Relaxed structures: InGa3N2As2

In InGa3N2As2, every In atom was replaced by Al or Sb. Each began in the structure of InGa3N2As2, and the atoms and the lattice relaxed within its symmetry.

InGa3N2As2 (P3m1), relaxed in PBEsol+D3(BJ) (Quantum ESPRESSO):
{"group": "P3m1", "cell": {"a": 3.581, "c": 12.337}, "sites": [["As", "1b", "1/3", "2/3", 0.219], ["As", "1c", "2/3", "1/3", 0.8953], ["Ga", "1b", "1/3", "2/3", 0.5012], ["Ga", "1c", "2/3", "1/3", 0.3059], ["Ga", "1c", "2/3", "1/3", 0.6937], ["In", "1b", "1/3", "2/3", 0.0124], ["N", "1b", "1/3", "2/3", 0.6595], ["N", "1c", "2/3", "1/3", 0.463]]}

InGa3N2As2 (P3m1), relaxed in LAK (VASP):
{"group": "P3m1", "cell": {"a": 3.718, "c": 12.444}, "sites": [["As", "1b", "1/3", "2/3", 0.2191], ["As", "1c", "2/3", "1/3", 0.8983], ["Ga", "1b", "1/3", "2/3", 0.5033], ["Ga", "1c", "2/3", "1/3", 0.3028], ["Ga", "1c", "2/3", "1/3", 0.6979], ["In", "1b", "1/3", "2/3", 0.0075], ["N", "1b", "1/3", "2/3", 0.6596], ["N", "1c", "2/3", "1/3", 0.4614]]}

InGa3N2As2 (P3m1), relaxed in MS-PBEl (VASP):
{"group": "P3m1", "cell": {"a": 3.657, "c": 12.45}, "sites": [["As", "1b", "1/3", "2/3", 0.2209], ["As", "1c", "2/3", "1/3", 0.8979], ["Ga", "1b", "1/3", "2/3", 0.5006], ["Ga", "1c", "2/3", "1/3", 0.3053], ["Ga", "1c", "2/3", "1/3", 0.6937], ["In", "1b", "1/3", "2/3", 0.0121], ["N", "1b", "1/3", "2/3", 0.6578], ["N", "1c", "2/3", "1/3", 0.4617]]}

InGa3N2As2 (P3m1), relaxed in HSE06 (our DFT code):
{"group": "P3m1", "cell": {"a": 3.652, "c": 12.294}, "sites": [["As", "1b", "1/3", "2/3", 0.2187], ["As", "1c", "2/3", "1/3", 0.8985], ["Ga", "1b", "1/3", "2/3", 0.5021], ["Ga", "1c", "2/3", "1/3", 0.3032], ["Ga", "1c", "2/3", "1/3", 0.6975], ["In", "1b", "1/3", "2/3", 0.0087], ["N", "1b", "1/3", "2/3", 0.6594], ["N", "1c", "2/3", "1/3", 0.462]]}

InGa3N2As2 (P3m1), relaxed in HISS (our DFT code):
{"group": "P3m1", "cell": {"a": 3.624, "c": 12.206}, "sites": [["As", "1b", "1/3", "2/3", 0.2183], ["As", "1c", "2/3", "1/3", 0.8987], ["Ga", "1b", "1/3", "2/3", 0.5023], ["Ga", "1c", "2/3", "1/3", 0.3028], ["Ga", "1c", "2/3", "1/3", 0.6986], ["In", "1b", "1/3", "2/3", 0.0083], ["N", "1b", "1/3", "2/3", 0.6595], ["N", "1c", "2/3", "1/3", 0.4614]]}

InGa3N2As2 (P3m1), relaxed in LDA (CP2K):
{"group": "P3m1", "cell": {"a": 3.599, "c": 12.329}, "sites": [["As", "1b", "1/3", "2/3", 0.2196], ["As", "1c", "2/3", "1/3", 0.8967], ["Ga", "1b", "1/3", "2/3", 0.5014], ["Ga", "1c", "2/3", "1/3", 0.3047], ["Ga", "1c", "2/3", "1/3", 0.6946], ["In", "1b", "1/3", "2/3", 0.0116], ["N", "1b", "1/3", "2/3", 0.6593], ["N", "1c", "2/3", "1/3", 0.4621]]}

AlGa3N2As2 (P3m1), relaxed in HSE06 (our DFT code):
{"group": "P3m1", "cell": {"a": 3.595, "c": 11.918}, "sites": [["Al", "1b", "1/3", "2/3", 0.0009], ["As", "1b", "1/3", "2/3", 0.2052], ["As", "1c", "2/3", "1/3", 0.9132], ["Ga", "1b", "1/3", "2/3", 0.5027], ["Ga", "1c", "2/3", "1/3", 0.2957], ["Ga", "1c", "2/3", "1/3", 0.7079], ["N", "1b", "1/3", "2/3", 0.6648], ["N", "1c", "2/3", "1/3", 0.4595]]}

SbGa3N2As2 (P3m1), unstable to distortion according to a learned potential, relaxed in PBEsol (our DFT code):
{"group": "P3m1", "cell": {"a": 3.279, "c": 14.475}, "sites": [["As", "1b", "1/3", "2/3", 0.23], ["As", "1c", "2/3", "1/3", 0.8607], ["Ga", "1b", "1/3", "2/3", 0.5097], ["Ga", "1c", "2/3", "1/3", 0.3328], ["Ga", "1c", "2/3", "1/3", 0.6886], ["N", "1b", "1/3", "2/3", 0.6436], ["N", "1c", "2/3", "1/3", 0.4662], ["Sb", "1b", "1/3", "2/3", 0.0184]]}

SbGa3N2As2 (P3m1), unstable to distortion according to a learned potential, relaxed in PBEsol+D3(BJ) (Quantum ESPRESSO):
{"group": "P3m1", "cell": {"a": 3.246, "c": 14.32}, "sites": [["As", "1b", "1/3", "2/3", 0.2266], ["As", "1c", "2/3", "1/3", 0.8621], ["Ga", "1b", "1/3", "2/3", 0.5095], ["Ga", "1c", "2/3", "1/3", 0.3312], ["Ga", "1c", "2/3", "1/3", 0.69], ["N", "1b", "1/3", "2/3", 0.6442], ["N", "1c", "2/3", "1/3", 0.4653], ["Sb", "1b", "1/3", "2/3", 0.0211]]}

SbGa3N2As2 (P3m1), unstable to distortion according to a learned potential, relaxed in LAK (VASP) (doubtful: this method may have relaxed the cell to another structure than the given one):
{"group": "P3m1", "cell": {"a": 3.419, "c": 14.862}, "sites": [["As", "1b", "1/3", "2/3", 0.2467], ["As", "1c", "2/3", "1/3", 0.8568], ["Ga", "1b", "1/3", "2/3", 0.5138], ["Ga", "1c", "2/3", "1/3", 0.3414], ["Ga", "1c", "2/3", "1/3", 0.686], ["N", "1b", "1/3", "2/3", 0.6467], ["N", "1c", "2/3", "1/3", 0.475], ["Sb", "1b", "1/3", "2/3", 0.9836]]}

SbGa3N2As2 (P3m1), unstable to distortion according to a learned potential, relaxed in MS-PBEl (VASP):
{"group": "P3m1", "cell": {"a": 3.3, "c": 14.636}, "sites": [["As", "1b", "1/3", "2/3", 0.2338], ["As", "1c", "2/3", "1/3", 0.8598], ["Ga", "1b", "1/3", "2/3", 0.5094], ["Ga", "1c", "2/3", "1/3", 0.3352], ["Ga", "1c", "2/3", "1/3", 0.6867], ["N", "1b", "1/3", "2/3", 0.6425], ["N", "1c", "2/3", "1/3", 0.4674], ["Sb", "1b", "1/3", "2/3", 0.0151]]}

SbGa3N2As2 (P3m1), unstable to distortion according to a learned potential, relaxed in HSE06 (our DFT code):
{"group": "P3m1", "cell": {"a": 3.305, "c": 14.401}, "sites": [["As", "1b", "1/3", "2/3", 0.2319], ["As", "1c", "2/3", "1/3", 0.8609], ["Ga", "1b", "1/3", "2/3", 0.5081], ["Ga", "1c", "2/3", "1/3", 0.3311], ["Ga", "1c", "2/3", "1/3", 0.6868], ["N", "1b", "1/3", "2/3", 0.6429], ["N", "1c", "2/3", "1/3", 0.4655], ["Sb", "1b", "1/3", "2/3", 0.0229]]}

SbGa3N2As2 (P3m1), unstable to distortion according to a learned potential, relaxed in HISS (our DFT code) (doubtful: this method may have relaxed the cell to another structure than the given one):
{"group": "P3m1", "cell": {"a": 3.333, "c": 14.4}, "sites": [["As", "1b", "1/3", "2/3", 0.2415], ["As", "1c", "2/3", "1/3", 0.8596], ["Ga", "1b", "1/3", "2/3", 0.5118], ["Ga", "1c", "2/3", "1/3", 0.3382], ["Ga", "1c", "2/3", "1/3", 0.6869], ["N", "1b", "1/3", "2/3", 0.647], ["N", "1c", "2/3", "1/3", 0.4733], ["Sb", "1b", "1/3", "2/3", 0.9917]]}

SbGa3N2As2 (P3m1), unstable to distortion according to a learned potential, relaxed in LDA (CP2K):
{"group": "P3m1", "cell": {"a": 3.269, "c": 14.375}, "sites": [["As", "1b", "1/3", "2/3", 0.2304], ["As", "1c", "2/3", "1/3", 0.8604], ["Ga", "1b", "1/3", "2/3", 0.5089], ["Ga", "1c", "2/3", "1/3", 0.3315], ["Ga", "1c", "2/3", "1/3", 0.6883], ["N", "1b", "1/3", "2/3", 0.6433], ["N", "1c", "2/3", "1/3", 0.4654], ["Sb", "1b", "1/3", "2/3", 0.0219]]}
